Relaxed structures from a DFT study of interstitial F in BAs (F-43m)

They can include metastable forms and reference structures, such as a clean host or a free molecule. Learned potentials proposed many of the starting structures, and made any amorphous part.

A periodic cell (As27B27F, net moment 1 μB), relaxed in HSE06:
55
Lattice="-7.1767 0 7.1767 0 7.1767 7.1767 -7.1767 7.1767 0" pbc="T T T"
B -2.314 0.078 2.332
B -0.043 2.351 2.325
B -2.408 4.766 2.39
B -4.802 7.159 2.391
As -3.603 3.574 3.584
As -5.994 5.965 3.585
As -8.377 8.366 3.59
As -6.471 10.271 4.017
B -2.422 2.38 4.8
B -4.795 4.772 4.787
B -7.186 7.146 4.801
B -2.408 7.16 4.781
B -4.816 9.459 4.873
B -7.288 11.928 4.876
As -5.991 3.575 5.97
As -8.39 5.957 5.977
As -3.602 5.969 5.98
As -10.788 8.355 5.978
As -5.997 8.294 6.052
As -8.455 10.746 6.056
B -4.796 2.389 7.177
B -7.178 4.771 7.174
B -2.419 4.785 7.204
B -9.586 7.159 7.181
B -4.786 7.153 7.203
B -7.204 9.54 7.213
B -4.799 11.944 7.163
As -8.391 3.586 8.348
As -3.587 8.389 8.345
As -8.355 13.159 8.345
As -10.783 5.961 8.362
As -5.99 5.988 8.352
As -8.4 8.345 8.395
As -13.16 8.354 8.351
As -10.759 10.756 8.357
As -5.992 10.752 8.363
B -4.558 5.014 9.426
B -7.185 7.15 9.588
B -9.595 9.559 9.589
B -4.791 9.562 9.562
B -7.183 11.953 9.562
F -12.308 11.638 10.594
As -10.612 13.311 10.707
As -8.389 5.943 10.772
As -10.803 8.355 10.772
As -5.985 8.365 10.751
As -8.38 10.759 10.752
B -4.778 7.166 11.929
B -9.58 11.967 11.928
B -7.186 9.557 11.952
As -8.383 8.362 13.139
As -10.798 10.762 13.112
As -13.16 13.121 13.114
B -7.16 7.161 14.317
B -9.584 9.584 14.317

A periodic cell (As27B27F, net moment 1 μB), relaxed in DD-RSH-CAM:
55
Lattice="-7.1767 0 7.1767 0 7.1767 7.1767 -7.1767 7.1767 0" pbc="T T T"
B -2.353 0.039 2.326
B -0.076 2.314 2.335
B -4.767 2.409 2.392
B -7.16 4.801 2.391
As -3.574 3.602 3.585
As -5.967 5.994 3.584
As -8.371 8.375 3.59
As -10.279 6.469 4.018
B -7.159 2.408 4.784
B -2.379 2.423 4.802
B -4.773 4.796 4.785
B -7.147 7.19 4.801
B -9.463 4.812 4.873
B -11.93 7.286 4.876
As -5.966 3.601 5.981
As -8.297 6 6.05
As -3.578 5.991 5.972
As -5.956 8.389 5.979
As -8.356 10.789 5.981
As -10.745 8.451 6.052
B -11.945 4.801 7.164
B -7.157 4.783 7.199
B -2.39 4.798 7.179
B -9.541 7.205 7.213
B -4.772 7.178 7.178
B -11.96 9.591 7.204
B -7.159 9.586 7.182
As -8.391 3.585 8.346
As -5.991 5.986 8.349
As -13.159 8.356 8.347
As -3.585 8.393 8.349
As -8.352 13.161 8.349
As -10.752 5.993 8.365
As -8.345 8.399 8.396
As -10.756 10.758 8.354
As -5.962 10.783 8.363
B -5.003 4.567 9.433
B -9.562 4.792 9.563
B -11.953 7.183 9.563
B -7.148 7.184 9.587
B -9.56 9.596 9.587
F -11.624 12.322 10.568
As -13.304 10.614 10.708
As -8.363 5.987 10.751
As -10.758 8.38 10.751
As -5.944 8.389 10.773
As -8.356 10.8 10.772
B -7.165 4.778 11.93
B -11.967 9.578 11.929
B -9.559 7.185 11.953
As -8.363 8.382 13.137
As -10.764 10.798 13.113
As -13.125 13.159 13.114
B -7.161 7.162 14.317
B -9.584 9.584 14.316
